CaLa2SnO6 (R3)

CaLa2SnO6 was derived from CaBi2SnO6 (R3) by replacing Bi by La.

We optimised the atoms and lattice with plane-wave PBEsol in our DFT code, keeping the symmetry. We then ran the hybrid HSE06 (our DFT code) and the hybrid r2SCAN0+SOC (our DFT code) on the result.

Computing times, on virtual CPUs of a shared AMD EPYC server
Method | k-points | One run
PBEsol (our DFT code) | 5×5×5 | 31 s on 1 CPU
r2SCAN (our DFT code) | 5×5×5 | 23 s on 1 CPU
HSE06 (our DFT code) | 3×3×3 | 39 s on 1 CPU
r2SCAN0+SOC (our DFT code) | 3×3×3 | 3.9 min on 2 CPUs
HSE06+BSE (VASP) | 5×5×5 | not given
One run is the wall time to compute the 10-atom cell from scratch, at fixed geometry with those k-points, plus any analysis of its bands, orbitals and charges, which differs between methods. The time of a method with +BSE in its name includes its semilocal bands and screening, but not the run whose gap it borrows.

r2SCAN0 is a global hybrid on r2SCAN. r2SCAN0 typically makes a semiconductor's gap 0.7 eV too wide.

The crystal is trigonal (R3). Its primitive cell in JSON:
{"lattice_angstrom": [[2.9392, -1.6969, 4.8227], [0.0, 3.3939, 4.8227], [-2.9392, -1.6969, 4.8227]], "species": ["O", "O", "O", "O", "O", "O", "Ca", "Sn", "La", "La"], "fractional": [[0.6243, 0.8325, 0.231], [0.8325, 0.231, 0.6243], [0.231, 0.6243, 0.8325], [0.1437, 0.6941, 0.3638], [0.6941, 0.3638, 0.1437], [0.3638, 0.1437, 0.6941], [0.9966, 0.9966, 0.9966], [0.4922, 0.4922, 0.4922], [0.7628, 0.7628, 0.7628], [0.2648, 0.2648, 0.2648]]}

At 0 K, PBEsol finds no imaginary vibration at the zone centre.

Property | Method and value
Band gap (eV) | PBEsol gives 3.78, HSE06 gives 5.46, r2SCAN0+SOC gives 6.63
Formation energy (eV/atom) | PBEsol gives −2.894
Volume per atom (Å³) | PBEsol gives 14.43
Mean static permittivity | PBEsol gives 20.9
Bulk modulus (GPa) | PBEsol gives 106

In PBEsol the gap is indirect; the valence edge is mainly O p. PBEsol in the program GPAW has no result, as it didn't converge within the allowed steps. LDA in the program GPAW has no result, as it didn't converge within the allowed steps. Excitons were added by the Bethe-Salpeter equation (HSE06+BSE, in VASP), on PBEsol bands moved rigidly to the gap of HSE06. The equation's k-mesh and limited bands can put its refractive index 5% off, or 10% near the absorption edge. HSE06's gap is often 1 to 3 eV too narrow in a wide-gap crystal, and about 1 eV in a thin film, which puts the excitons too low by as much, and an index up to 15% too high. In HSE06+BSE, the mean refractive index at 589 nm is 2.09.